Relaxed structures: TaNbO5

A uniaxial stress strained TaNbO5 along [001]. Positive strain is tensile. Indices refer to the conventional cell of the ordered crystal (Pmm2). The atoms and the rest of the lattice relaxed, so that the only stress is the imposed one.

TaNbO5 (Pmm2), -1% uniaxial strain along [001], relaxed in PBE (VASP):
{"group": "Pmm2", "cell": {"a": 3.869, "b": 7.505, "c": 6.159}, "sites": [["Nb", "1a", 0, 0, 0.524], ["Nb", "1b", 0, 0.5, 0.466], ["O", "1a", 0, 0, 0.8727], ["O", "1b", 0, 0.5, 0.1177], ["O", "1c", 0.5, 0, 0.5592], ["O", "1d", 0.5, 0.5, 0.4308], ["O", "2g", 0, 0.1815, 0.3066], ["O", "2g", 0, 0.3176, 0.682], ["O", "2h", 0.5, 0.2507, 0.9941], ["Ta", "2g", 0, 0.2501, 0.9949]]}

TaNbO5 (Pmm2), -0.5% uniaxial strain along [001], relaxed in PBE (VASP):
{"group": "Pmm2", "cell": {"a": 3.863, "b": 7.476, "c": 6.19}, "sites": [["Nb", "1a", 0, 0, 0.5284], ["Nb", "1b", 0, 0.5, 0.4711], ["O", "1a", 0, 0, 0.8795], ["O", "1b", 0, 0.5, 0.1265], ["O", "1c", 0.5, 0, 0.564], ["O", "1d", 0.5, 0.5, 0.4356], ["O", "2g", 0, 0.1754, 0.301], ["O", "2g", 0, 0.3102, 0.6767], ["O", "2h", 0.5, 0.262, 0.9848], ["Ta", "2g", 0, 0.251, 0.9979]]}

TaNbO5 (Pmm2), +0.5% uniaxial strain along [001], relaxed in PBE (VASP):
{"group": "Pmm2", "cell": {"a": 3.857, "b": 7.433, "c": 6.252}, "sites": [["Nb", "1a", 0, 0, 0.5283], ["Nb", "1b", 0, 0.5, 0.4731], ["O", "1a", 0, 0, 0.8807], ["O", "1b", 0, 0.5, 0.129], ["O", "1c", 0.5, 0, 0.5653], ["O", "1d", 0.5, 0.5, 0.4356], ["O", "2g", 0, 0.1745, 0.2994], ["O", "2g", 0, 0.3086, 0.6761], ["O", "2h", 0.5, 0.2645, 0.9822], ["Ta", "2g", 0, 0.2512, 0.9991]]}

TaNbO5 (Pmm2), +1% uniaxial strain along [001], relaxed in PBE (VASP):
{"group": "Pmm2", "cell": {"a": 3.854, "b": 7.414, "c": 6.284}, "sites": [["Nb", "1a", 0, 0, 0.5281], ["Nb", "1b", 0, 0.5, 0.4742], ["O", "1a", 0, 0, 0.8817], ["O", "1b", 0, 0.5, 0.1303], ["O", "1c", 0.5, 0, 0.5659], ["O", "1d", 0.5, 0.5, 0.4357], ["O", "2g", 0, 0.174, 0.2987], ["O", "2g", 0, 0.3077, 0.6758], ["O", "2h", 0.5, 0.266, 0.9808], ["Ta", "2g", 0, 0.2513, 0.9997]]}

TaNbO5 (Pmm2), +1% uniaxial strain along [001], other dimensions held, relaxed in PBE (VASP):
{"group": "Pmm2", "cell": {"a": 3.86, "b": 7.453, "c": 6.284}, "sites": [["Nb", "1a", 0, 0, 0.5256], ["Nb", "1b", 0, 0.5, 0.4742], ["O", "1a", 0, 0, 0.8805], ["O", "1b", 0, 0.5, 0.1278], ["O", "1c", 0.5, 0, 0.5642], ["O", "1d", 0.5, 0.5, 0.4353], ["O", "2g", 0, 0.1748, 0.2996], ["O", "2g", 0, 0.3103, 0.6776], ["O", "2h", 0.5, 0.263, 0.9832], ["Ta", "2g", 0, 0.2511, 0.9987]]}
